Relaxed structures: Ta9Ni2S6

The amount of Se in Ta9Ni2S6 was varied, by putting it in place of one S atom (4-fold site) in cells of 51, 34 and 17 atoms. In each cell the atoms and the lattice relaxed.

Ta9Ni2S6 (P-62m), relaxed in r2SCAN:
{"group": "P-62m", "cell": {"a": 10.145, "c": 3.386}, "sites": [["Ni", "2c", "1/3", "2/3", 0], ["S", "3f", 0, 0.2962, 0], ["S", "3g", 0, 0.7288, 0.5], ["Ta", "3f", 0, 0.5461, 0], ["Ta", "6k", 0.1988, 0.4618, 0.5]]}

Ta9Ni2S6 (P-62m), relaxed in PBEsol:
{"group": "P-62m", "cell": {"a": 10.082, "c": 3.359}, "sites": [["Ni", "2c", "1/3", "2/3", 0], ["S", "3f", 0, 0.2954, 0], ["S", "3g", 0, 0.7293, 0.5], ["Ta", "3f", 0, 0.5462, 0], ["Ta", "6k", 0.1969, 0.4604, 0.5]]}

Ta9Ni2S6 (P-62m), relaxed in HSE06:
{"group": "P-62m", "cell": {"a": 10.123, "c": 3.373}, "sites": [["Ni", "2c", "1/3", "2/3", 0], ["S", "3f", 0, 0.2957, 0], ["S", "3g", 0, 0.7288, 0.5], ["Ta", "3f", 0, 0.5461, 0], ["Ta", "6k", 0.1987, 0.4612, 0.5]]}

Ta9Ni2S6 (P-62m), relaxed in HISS+SOC:
{"group": "P-62m", "cell": {"a": 10.093, "c": 3.36}, "sites": [["Ni", "2c", "1/3", "2/3", 0], ["S", "3f", 0, 0.296, 0], ["S", "3g", 0, 0.7293, 0.5], ["Ta", "3f", 0, 0.5464, 0], ["Ta", "6k", 0.199, 0.4612, 0.5]]}

Se substituting for S (4-fold site) in Ta9Ni2S6 (P-62m), 5.56% Se, relaxed in r2SCAN:
{"group": "Amm2", "cell": {"a": 10.162, "b": 17.643, "c": 10.124}, "sites": [["Ni", "4d", 0, 0.166, 0.4993], ["Ni", "8f", 0.3326, 0.1667, 0.4994], ["S", "2a", 0, 0, 0.2961], ["S", "4c", 0.1661, 0, 0.7295], ["S", "4c", 0.3336, 0, 0.2969], ["S", "4d", 0, 0.1488, 0.8513], ["S", "4e", 0.5, 0.1353, 0.1348], ["S", "8f", 0.1663, 0.1356, 0.1348], ["S", "8f", 0.3327, 0.1499, 0.8509], ["Se", "2b", 0.5, 0, 0.7493], ["Ta", "2a", 0, 0, 0.5461], ["Ta", "4c", 0.333, 0, 0.5474], ["Ta", "4d", 0, 0.2269, 0.2261], ["Ta", "4e", 0.5, 0.0993, 0.3626], ["Ta", "4e", 0.5, 0.134, 0.6682], ["Ta", "4e", 0.5, 0.231, 0.9674], ["Ta", "8f", 0.1661, 0.2313, 0.9677], ["Ta", "8f", 0.1664, 0.1312, 0.6697], ["Ta", "8f", 0.1669, 0.0991, 0.3619], ["Ta", "8f", 0.3332, 0.2262, 0.2261]]}

Se substituting for S (4-fold site) in Ta9Ni2S6 (P-62m), 5.56% Se, relaxed in PBEsol:
{"group": "Amm2", "cell": {"a": 10.081, "b": 17.529, "c": 10.064}, "sites": [["Ni", "4e", 0.5, 0.1661, 0.5006], ["Ni", "8f", 0.1675, 0.1668, 0.5007], ["S", "2b", 0.5, 0, 0.7049], ["S", "4c", 0.1664, 0, 0.704], ["S", "4c", 0.3337, 0, 0.2701], ["S", "4d", 0, 0.1351, 0.8654], ["S", "4e", 0.5, 0.1482, 0.1481], ["S", "8f", 0.1672, 0.1492, 0.1487], ["S", "8f", 0.3337, 0.1353, 0.8655], ["Se", "2a", 0, 0, 0.2498], ["Ta", "2b", 0.5, 0, 0.4539], ["Ta", "4c", 0.1668, 0, 0.4526], ["Ta", "4d", 0, 0.0984, 0.6378], ["Ta", "4d", 0, 0.1343, 0.3304], ["Ta", "4d", 0, 0.2304, 0.0337], ["Ta", "4e", 0.5, 0.2268, 0.7738], ["Ta", "8f", 0.1668, 0.2263, 0.7738], ["Ta", "8f", 0.3332, 0.0982, 0.6386], ["Ta", "8f", 0.3336, 0.1315, 0.3288], ["Ta", "8f", 0.3338, 0.2306, 0.0335]]}

Se substituting for S (4-fold site) in Ta9Ni2S6 (P-62m), 5.56% Se, relaxed in HSE06:
{"group": "Amm2", "cell": {"a": 10.12, "b": 17.605, "c": 10.104}, "sites": [["Ni", "4d", 0, 0.166, 0.4993], ["Ni", "8f", 0.3325, 0.1667, 0.4994], ["S", "2a", 0, 0, 0.2953], ["S", "4c", 0.1661, 0, 0.7294], ["S", "4c", 0.3336, 0, 0.2962], ["S", "4d", 0, 0.1484, 0.8517], ["S", "4e", 0.5, 0.1354, 0.1349], ["S", "8f", 0.1663, 0.1356, 0.1348], ["S", "8f", 0.3328, 0.1495, 0.8512], ["Se", "2b", 0.5, 0, 0.7487], ["Ta", "2a", 0, 0, 0.5459], ["Ta", "4c", 0.333, 0, 0.5471], ["Ta", "4d", 0, 0.227, 0.2262], ["Ta", "4e", 0.5, 0.0992, 0.362], ["Ta", "4e", 0.5, 0.1339, 0.6687], ["Ta", "4e", 0.5, 0.2307, 0.9676], ["Ta", "8f", 0.1661, 0.2309, 0.9677], ["Ta", "8f", 0.1664, 0.131, 0.6702], ["Ta", "8f", 0.1669, 0.099, 0.3612], ["Ta", "8f", 0.3332, 0.2264, 0.2263]]}

Se substituting for S (4-fold site) in Ta9Ni2S6 (P-62m), 8.33% Se, relaxed in r2SCAN:
{"group": "Amm2", "cell": {"a": 6.781, "b": 17.675, "c": 10.111}, "sites": [["Ni", "8f", 0.2492, 0.1664, 0.501], ["S", "2a", 0, 0, 0.2701], ["S", "4c", 0.2503, 0, 0.7034], ["S", "4d", 0, 0.1355, 0.8657], ["S", "4e", 0.5, 0.1355, 0.8655], ["S", "8f", 0.2493, 0.1501, 0.1493], ["Se", "2b", 0.5, 0, 0.2506], ["Ta", "4c", 0.2497, 0, 0.4527], ["Ta", "4d", 0, 0.099, 0.6381], ["Ta", "4d", 0, 0.1311, 0.3305], ["Ta", "4d", 0, 0.2316, 0.0323], ["Ta", "4e", 0.5, 0.0993, 0.6376], ["Ta", "4e", 0.5, 0.1339, 0.332], ["Ta", "4e", 0.5, 0.2313, 0.0328], ["Ta", "8f", 0.25, 0.2262, 0.7743]]}

Se substituting for S (4-fold site) in Ta9Ni2S6 (P-62m), 8.33% Se, relaxed in PBEsol:
{"group": "Amm2", "cell": {"a": 6.726, "b": 17.557, "c": 10.052}, "sites": [["Ni", "8f", 0.249, 0.1665, 0.501], ["S", "2a", 0, 0, 0.2697], ["S", "4c", 0.2504, 0, 0.7044], ["S", "4d", 0, 0.1352, 0.866], ["S", "4e", 0.5, 0.1352, 0.8657], ["S", "8f", 0.2495, 0.1494, 0.1488], ["Se", "2b", 0.5, 0, 0.2497], ["Ta", "4c", 0.2499, 0, 0.4526], ["Ta", "4d", 0, 0.098, 0.6387], ["Ta", "4d", 0, 0.1315, 0.3287], ["Ta", "4d", 0, 0.2308, 0.0337], ["Ta", "4e", 0.5, 0.0983, 0.638], ["Ta", "4e", 0.5, 0.1343, 0.3306], ["Ta", "4e", 0.5, 0.2306, 0.034], ["Ta", "8f", 0.2499, 0.2262, 0.7742]]}

Se substituting for S (4-fold site) in Ta9Ni2S6 (P-62m), 8.33% Se, relaxed in HSE06:
{"group": "Amm2", "cell": {"a": 6.754, "b": 17.635, "c": 10.091}, "sites": [["Ni", "8f", 0.2509, 0.1664, 0.4991], ["S", "2b", 0.5, 0, 0.7298], ["S", "4c", 0.2497, 0, 0.2958], ["S", "4d", 0, 0.1355, 0.1346], ["S", "4e", 0.5, 0.1356, 0.1343], ["S", "8f", 0.2506, 0.1496, 0.8511], ["Se", "2a", 0, 0, 0.7489], ["Ta", "4c", 0.2504, 0, 0.5471], ["Ta", "4d", 0, 0.0992, 0.3618], ["Ta", "4d", 0, 0.1337, 0.6684], ["Ta", "4d", 0, 0.231, 0.9675], ["Ta", "4e", 0.5, 0.0989, 0.3612], ["Ta", "4e", 0.5, 0.1309, 0.67], ["Ta", "4e", 0.5, 0.2313, 0.9677], ["Ta", "8f", 0.2501, 0.2264, 0.2258]]}

Se substituting for S (4-fold site) in Ta9Ni2S6 (P-62m), 16.7% Se, relaxed in r2SCAN:
17
Lattice="0 0 -3.3958 5.0399 -8.7293 0 -5.1735 -8.8065 0" pbc="T T T"
Ta -0.437 -13.498 -1.698
Ta 1.638 -11.079 -1.698
Ta -1.445 -10.519 -1.698
S 2.285 -8.768 -1.698
Ta -1.438 -7.035 -1.698
S -3.763 -6.44 -1.698
Ta 1.695 -6.448 -1.698
Ta -0.382 -4.085 -1.698
Se 1.258 -2.179 -1.698
Ni -0.087 -11.712 0
S 3.463 -11.39 0
S -2.081 -8.772 0
Ta 0.437 -8.774 0
S 3.544 -6.138 0
Ni -0.027 -5.858 0
Ta -2.833 -4.842 0
Ta 2.276 -3.941 0

Se substituting for S (4-fold site) in Ta9Ni2S6 (P-62m), 16.7% Se, relaxed in PBEsol:
17
Lattice="0 0 -3.368 5.0119 -8.6809 0 -5.1327 -8.7507 0" pbc="T T T"
Ta -0.437 -13.431 -1.684
Ta 1.654 -11.019 -1.684
Ta -1.428 -10.438 -1.684
S 2.281 -8.718 -1.684
Ta -1.429 -7.011 -1.684
S -3.735 -6.404 -1.684
Ta 1.706 -6.407 -1.684
Ta -0.391 -4.052 -1.684
Se 1.247 -2.161 -1.684
Ni -0.074 -11.641 0
S 3.458 -11.313 0
S -2.077 -8.721 0
Ta 0.438 -8.72 0
S 3.529 -6.112 0
Ni -0.026 -5.826 0
Ta -2.812 -4.809 0
Ta 2.263 -3.919 0

Se substituting for S (4-fold site) in Ta9Ni2S6 (P-62m), 16.7% Se, relaxed in HSE06:
17
Lattice="0 0 -3.3815 5.0302 -8.7126 0 -5.1617 -8.7885 0" pbc="T T T"
Ta -0.432 -13.478 -1.691
Ta 1.64 -11.052 -1.691
Ta -1.445 -10.495 -1.691
S 2.279 -8.751 -1.691
Ta -1.441 -7.022 -1.691
S -3.753 -6.425 -1.691
Ta 1.696 -6.44 -1.691
Ta -0.38 -4.072 -1.691
Se 1.258 -2.179 -1.691
Ni -0.085 -11.689 0
S 3.463 -11.359 0
S -2.086 -8.755 0
Ta 0.433 -8.757 0
S 3.541 -6.133 0
Ni -0.027 -5.846 0
Ta -2.824 -4.83 0
Ta 2.273 -3.937 0

Se substituting for S (4-fold site) in Ta9Ni2S6 (P-62m), 16.7% Se, relaxed in HISS+SOC:
17
Lattice="0 0 -3.3703 5.0151 -8.6863 0 -5.1474 -8.7628 0" pbc="T T T"
Ta -0.428 -13.437 -1.685
Ta 1.631 -11.017 -1.685
Ta -1.444 -10.467 -1.685
S 2.278 -8.725 -1.685
Ta -1.438 -6.998 -1.685
S -3.746 -6.412 -1.685
Ta 1.688 -6.424 -1.685
Ta -0.376 -4.059 -1.685
Se 1.252 -2.169 -1.685
Ni -0.088 -11.654 0
S 3.448 -11.331 0
S -2.073 -8.728 0
Ta 0.437 -8.731 0
S 3.528 -6.11 0
Ni -0.026 -5.827 0
Ta -2.82 -4.82 0
Ta 2.264 -3.921 0
